Orthorhombic TiCrO2Br2 from first principles

TiCrO2Br2 was derived from TiCrO2Cl2 (Pmm2; itself made from CrOCl by substitution) by replacing Cl by Br.

How was it computed?
rVV10: plane-wave DFT, gave the structure
r2SCAN+rVV10: meta-GGA DFT, at the rVV10 geometry

Computing times, on virtual CPUs of a shared Intel Xeon (Granite Rapids) server
Method | k-points | One run
rVV10 | 12×10×5 | 1.9 min on 4 CPUs
r2SCAN+rVV10 | 12×10×5 | 2.8 min on 4 CPUs
HSEsol | 7×6×3 | 4.5 min on 4 CPUs
One run is the wall time to compute the 6-atom cell from scratch, at fixed geometry with those k-points, plus any analysis of its bands, orbitals and charges, which differs between methods.

A machine-learned potential finds that this structure, once disturbed, distorts and gains at least 9 meV per atom. The density of states is a broadened average over interpolated bands, and can be 20% or more from the value at the Fermi level itself. rVV10 often misses the gap of magnetic compounds like this one. The formation energy's elemental references include the Br2 molecule. Bulk TiCrO2Br2 was computed with parallel spins. At its relaxed geometry under rVV10, the lower of two antiparallel starts ends within 15 meV per magnetic atom, so the true order is left open. The geometry comes from the rVV10 functional, which tends to make lattice constants too large, by up to about 3%.

Where are the atoms?
Orthorhombic, Pmm2 (No. 25), with a = 3.409 Å, b = 3.878 Å, c = 8.330 Å
O 1c (1/2, 0, 0.953), 1b (0, 1/2, 0.047)
Br 1b (0, 1/2, 0.665), 1c (1/2, 0, 0.330)
Ti 1d (1/2, 1/2, 0.898)
Cr 1a (0, 0, 0.108)

What does the calculation predict?
Formation energy (eV/atom): rVV10 gives −1.972
Spin moment per atom (μB): rVV10 gives 0.67, r2SCAN+rVV10 gives 0.67
Volume per atom (Å³): rVV10 gives 18.35
Density of states at E_F (states/eV per atom): rVV10 gives 0.68, r2SCAN+rVV10 gives 0.48

It has no band gap in rVV10, and the states at the Fermi level are mainly Ti d.